Relaxed structures: TiRh2Si

Films of TiRh2Si with (100) faces were cut to different thicknesses. Each has the bulk's composition, and bare surfaces. Indices refer to the conventional cell of the ordered crystal (I4/mmm). The in-plane lattice was held at the bulk's, and all atoms relaxed.

The (100) surface of TiRh2Si (I4/mmm), 3.9 Å film, relaxed in r2SCAN:
8
Lattice="7.0273 0 0 0 3.9335 0 0 0 14.9553" pbc="T T F"
Ti 3.514 1.967 6.413
Rh 1.447 0 6.577
Rh 5.58 0 6.577
Si 0 1.967 6.578
Si 3.514 0 8.378
Rh 2.067 1.967 8.378
Rh 4.961 1.967 8.378
Ti 0 0 8.542

The (100) surface of TiRh2Si (I4/mmm), 3.9 Å film, relaxed in PBEsol:
8
Lattice="7.0172 0 0 0 3.9107 0 0 0 14.9553" pbc="T T F"
Ti 3.509 1.955 6.407
Rh 1.456 0 6.584
Rh 5.561 0 6.584
Si 0 1.955 6.599
Si 3.509 0 8.356
Rh 2.053 1.955 8.372
Rh 4.964 1.955 8.372
Ti 0 0 8.548

The (100) surface of TiRh2Si (I4/mmm), 5.9 Å film, relaxed in r2SCAN:
12
Lattice="7.0273 0 0 0 3.9335 0 0 0 16.9107" pbc="T T F"
Si 0 1.967 6.42
Ti 3.514 1.967 6.36
Rh 1.569 0 6.521
Rh 5.459 0 6.521
Ti 0 0 8.455
Si 3.514 0 8.455
Rh 2.043 1.967 8.455
Rh 4.984 1.967 8.455
Rh 1.569 0 10.389
Rh 5.459 0 10.389
Si 0 1.967 10.491
Ti 3.514 1.967 10.551

The (100) surface of TiRh2Si (I4/mmm), 5.9 Å film, relaxed in PBEsol:
12
Lattice="7.0172 0 0 0 3.9107 0 0 0 16.9107" pbc="T T F"
Ti 3.509 1.955 6.362
Rh 1.603 0 6.54
Rh 5.414 0 6.54
Si 0 1.955 6.462
Ti 0 0 8.455
Si 3.509 0 8.455
Rh 2.025 1.955 8.455
Rh 4.992 1.955 8.455
Rh 1.603 0 10.371
Rh 5.414 0 10.371
Si 0 1.955 10.449
Ti 3.509 1.955 10.548

The (100) surface of TiRh2Si (I4/mmm), 7.8 Å film, relaxed in r2SCAN:
16
Lattice="7.0273 0 0 0 3.9335 0 0 0 18.866" pbc="T T F"
Ti 3.514 1.967 6.305
Si 0 1.967 6.433
Rh 1.596 0 6.503
Rh 5.432 0 6.503
Si 3.514 0 8.272
Ti 0 0 8.44
Rh 1.965 1.967 8.406
Rh 5.062 1.967 8.406
Ti 3.514 1.967 10.426
Rh 1.548 0 10.46
Rh 5.479 0 10.46
Si 0 1.967 10.594
Si 3.514 0 12.433
Rh 1.918 1.967 12.363
Rh 5.109 1.967 12.363
Ti 0 0 12.561

The (100) surface of TiRh2Si (I4/mmm), 7.8 Å film, relaxed in PBEsol:
16
Lattice="7.0172 0 0 0 3.9107 0 0 0 18.866" pbc="T T F"
Ti 3.509 1.955 6.325
Rh 1.609 0 6.523
Rh 5.408 0 6.523
Si 0 1.955 6.46
Si 3.509 0 8.298
Ti 0 0 8.444
Rh 1.946 1.955 8.416
Rh 5.071 1.955 8.416
Rh 1.563 0 10.45
Rh 5.455 0 10.45
Ti 3.509 1.955 10.422
Si 0 1.955 10.568
Rh 1.899 1.955 12.343
Rh 5.118 1.955 12.343
Si 3.509 0 12.406
Ti 0 0 12.541
